Computed properties of AgS3 (Im-3m)

This crystal was built from AgTe3 (R3m) by replacing Te by S.

How was it computed?
PBE: plane-wave DFT (VASP), gave the structure
PET-OMat-S: machine-learned potential, relaxed for itself
PBEsol: plane-wave DFT (GPAW), relaxed for itself

Computing times, on virtual CPUs of a shared server
Method | k-points | One run
PBE (VASP) | 10×10×10 | not given
PBEsol (GPAW) | 10×10×10 | 99 s on 2 CPUs
SCAN (VASP) | 10×10×10 | not given
PET-OMat-S | n/a | under 1 s on 1 CPU
One run is the wall time to compute the 4-atom cell from scratch, at fixed geometry with those k-points, plus any analysis of its bands, orbitals and charges, which differs between methods.

A machine-learned potential finds that this structure, once disturbed, distorts and gains at least 216 meV per atom. The density of states is a broadened average over interpolated bands, and can be 20% or more from the value at the Fermi level itself. PBE: This metal's shear constants change too much with the k-mesh or smearing to give. The formation energy's elemental references include the S8 molecule. The Fermi velocity is from interpolated bands, which at times puts it 10 to 20% too low.

Where are the atoms?
The crystal is cubic, Im-3m (No. 229), with a = 5.199 Å. Its sites are Ag 2a (0, 0, 0); S 6b (0, 0, 1/2).

What does the calculation predict?
Property | PBE | PET-OMat-S | PBEsol
Formation energy (eV/atom) | 0.299 | 0.331 | 0.128
Volume per atom (Å³) | 17.56 | 17.45 | 16.65
Bulk modulus (GPa) | 83 | 64 | n/a
Density of states at E_F (states/eV per atom) | 0.45 | n/a | 0.43
Highest phonon at Γ (cm⁻¹) | 283 | 239 | n/a
Mean Fermi velocity (10⁵ m/s) | 6.8 | n/a | 7.2

It has no band gap in PBE, and the states at the Fermi level are mainly S p and Ag d. With 14×14×14 k-points in place of 10×10×10, PBE gives a density of states at E_F of 0.55 states/eV per atom.

What is known of its stability?
At 0 K, PET-OMat-S finds it unstable, with imaginary vibration in a supercell of 32 atoms (down to 148i cm⁻¹). In PBE it is unstable against its elements.